Relaxed structures: Ti2Rh

One point defect at a time was put into Ti2Rh: Ti vacancy (next to 6 Rh and 8 Ti); Ti vacancy (next to 4 Rh and 10 Ti); Rh vacancy. The perfect cell has 36 atoms. Its lattice was held, and the atoms relaxed.

Ti2Rh (Cmcm), relaxed in r2SCAN:
{"group": "Cmcm", "cell": {"a": 3.112, "b": 13.364, "c": 4.39}, "sites": [["Rh", "4c", 0, 0.4195, 0.25], ["Ti", "4c", 0, 0.0825, 0.25], ["Ti", "4c", 0, 0.2432, 0.75]]}

Ti2Rh (Cmcm), relaxed in PBEsol:
{"group": "Cmcm", "cell": {"a": 3.094, "b": 13.258, "c": 4.348}, "sites": [["Rh", "4c", 0, 0.4192, 0.25], ["Ti", "4c", 0, 0.0822, 0.25], ["Ti", "4c", 0, 0.2439, 0.75]]}

A neutral Ti vacancy (next to 6 Rh and 8 Ti) in Ti2Rh (Cmcm), 36-atom cell, relaxed in r2SCAN:
{"group": "Imm2", "cell": {"a": 8.779, "b": 9.336, "c": 13.364}, "sites": [["Rh", "2a", 0, 0, 0.9533], ["Rh", "2b", 0, 0.5, 0.4564], ["Rh", "4c", 0.248, 0, 0.7947], ["Rh", "4d", 0, 0.1644, 0.4573], ["Rh", "4d", 0, 0.3302, 0.9551], ["Rh", "8e", 0.2448, 0.1696, 0.2943], ["Ti", "2a", 0, 0, 0.294], ["Ti", "2a", 0, 0, 0.6175], ["Ti", "2b", 0, 0.5, 0.1168], ["Ti", "4c", 0.2395, 0.5, 0.952], ["Ti", "4c", 0.248, 0.5, 0.6364], ["Ti", "4d", 0, 0.1654, 0.1159], ["Ti", "4d", 0, 0.1708, 0.7932], ["Ti", "4d", 0, 0.3319, 0.293], ["Ti", "4d", 0, 0.3321, 0.6188], ["Ti", "8e", 0.2487, 0.3324, 0.4583], ["Ti", "8e", 0.2494, 0.166, 0.6315]]}

A neutral Ti vacancy (next to 6 Rh and 8 Ti) in Ti2Rh (Cmcm), 36-atom cell, relaxed in PBEsol:
{"group": "Imm2", "cell": {"a": 8.697, "b": 9.281, "c": 13.258}, "sites": [["Rh", "2a", 0, 0, 0.9536], ["Rh", "2b", 0, 0.5, 0.4572], ["Rh", "4c", 0.2481, 0, 0.7943], ["Rh", "4d", 0, 0.1645, 0.4575], ["Rh", "4d", 0, 0.331, 0.955], ["Rh", "8e", 0.2462, 0.1688, 0.2939], ["Ti", "2a", 0, 0, 0.2942], ["Ti", "2a", 0, 0, 0.6182], ["Ti", "2b", 0, 0.5, 0.1175], ["Ti", "4c", 0.2401, 0.5, 0.952], ["Ti", "4c", 0.2493, 0.5, 0.6349], ["Ti", "4d", 0, 0.1662, 0.117], ["Ti", "4d", 0, 0.1706, 0.7934], ["Ti", "4d", 0, 0.3318, 0.2933], ["Ti", "4d", 0, 0.3341, 0.6208], ["Ti", "8e", 0.2487, 0.3322, 0.458], ["Ti", "8e", 0.249, 0.1659, 0.6307]]}

A neutral Ti vacancy (next to 4 Rh and 10 Ti) in Ti2Rh (Cmcm), 36-atom cell, relaxed in r2SCAN:
{"group": "Imm2", "cell": {"a": 8.779, "b": 9.336, "c": 13.364}, "sites": [["Rh", "2a", 0, 0, 0.456], ["Rh", "2b", 0, 0.5, 0.9565], ["Rh", "4c", 0.2484, 0, 0.2982], ["Rh", "4d", 0, 0.1656, 0.9547], ["Rh", "4d", 0, 0.3328, 0.4537], ["Rh", "8e", 0.2474, 0.1674, 0.7937], ["Ti", "2a", 0, 0, 0.1163], ["Ti", "2a", 0, 0, 0.7919], ["Ti", "2b", 0, 0.5, 0.2923], ["Ti", "4c", 0.2442, 0.5, 0.4552], ["Ti", "4c", 0.2485, 0.5, 0.1315], ["Ti", "4d", 0, 0.1623, 0.617], ["Ti", "4d", 0, 0.1681, 0.2925], ["Ti", "4d", 0, 0.327, 0.118], ["Ti", "4d", 0, 0.3374, 0.7904], ["Ti", "8e", 0.2359, 0.3412, 0.6341], ["Ti", "8e", 0.2491, 0.3317, 0.9587]]}

A neutral Ti vacancy (next to 4 Rh and 10 Ti) in Ti2Rh (Cmcm), 36-atom cell, relaxed in PBEsol:
{"group": "Imm2", "cell": {"a": 8.697, "b": 9.281, "c": 13.258}, "sites": [["Rh", "2a", 0, 0, 0.4565], ["Rh", "2b", 0, 0.5, 0.957], ["Rh", "4c", 0.2477, 0, 0.2983], ["Rh", "4d", 0, 0.1656, 0.9553], ["Rh", "4d", 0, 0.3332, 0.4541], ["Rh", "8e", 0.2471, 0.1676, 0.7932], ["Ti", "2a", 0, 0, 0.1173], ["Ti", "2a", 0, 0, 0.7923], ["Ti", "2b", 0, 0.5, 0.2922], ["Ti", "4c", 0.2445, 0.5, 0.4549], ["Ti", "4c", 0.2492, 0.5, 0.1308], ["Ti", "4d", 0, 0.1637, 0.6177], ["Ti", "4d", 0, 0.1684, 0.2929], ["Ti", "4d", 0, 0.3279, 0.119], ["Ti", "4d", 0, 0.3378, 0.7906], ["Ti", "8e", 0.236, 0.3418, 0.633], ["Ti", "8e", 0.249, 0.3315, 0.9585]]}

A neutral Rh vacancy in Ti2Rh (Cmcm), 36-atom cell, relaxed in r2SCAN (doubtful: the result may have an error that comes from the set-up or the analysis):
{"group": "Imm2", "cell": {"a": 8.779, "b": 9.336, "c": 13.364}, "sites": [["Rh", "2a", 0, 0, 0.9554], ["Rh", "4c", 0.2463, 0, 0.7926], ["Rh", "4d", 0, 0.1647, 0.4544], ["Rh", "4d", 0, 0.3309, 0.9553], ["Rh", "8e", 0.2498, 0.3325, 0.7955], ["Ti", "2a", 0, 0, 0.294], ["Ti", "2a", 0, 0, 0.6165], ["Ti", "2b", 0, 0.5, 0.1188], ["Ti", "2b", 0, 0.5, 0.7912], ["Ti", "4c", 0.2426, 0, 0.1368], ["Ti", "4c", 0.2473, 0.5, 0.9577], ["Ti", "4d", 0, 0.1668, 0.7921], ["Ti", "4d", 0, 0.1751, 0.1179], ["Ti", "4d", 0, 0.3413, 0.2974], ["Ti", "4d", 0, 0.3473, 0.6095], ["Ti", "8e", 0.2424, 0.3403, 0.4581], ["Ti", "8e", 0.2471, 0.1698, 0.6316]]}

A neutral Rh vacancy in Ti2Rh (Cmcm), 36-atom cell, relaxed in PBEsol (doubtful: the result may have an error that comes from the set-up or the analysis):
{"group": "Imm2", "cell": {"a": 8.697, "b": 9.281, "c": 13.258}, "sites": [["Rh", "2a", 0, 0, 0.9559], ["Rh", "4c", 0.2458, 0, 0.7918], ["Rh", "4d", 0, 0.164, 0.4548], ["Rh", "4d", 0, 0.3302, 0.9555], ["Rh", "8e", 0.25, 0.3322, 0.7954], ["Ti", "2a", 0, 0, 0.2941], ["Ti", "2a", 0, 0, 0.6172], ["Ti", "2b", 0, 0.5, 0.1192], ["Ti", "2b", 0, 0.5, 0.7918], ["Ti", "4c", 0.2422, 0, 0.1362], ["Ti", "4c", 0.2472, 0.5, 0.9574], ["Ti", "4d", 0, 0.167, 0.7923], ["Ti", "4d", 0, 0.1745, 0.1188], ["Ti", "4d", 0, 0.3418, 0.2977], ["Ti", "4d", 0, 0.3472, 0.6106], ["Ti", "8e", 0.2417, 0.3403, 0.4578], ["Ti", "8e", 0.2475, 0.1694, 0.6307]]}
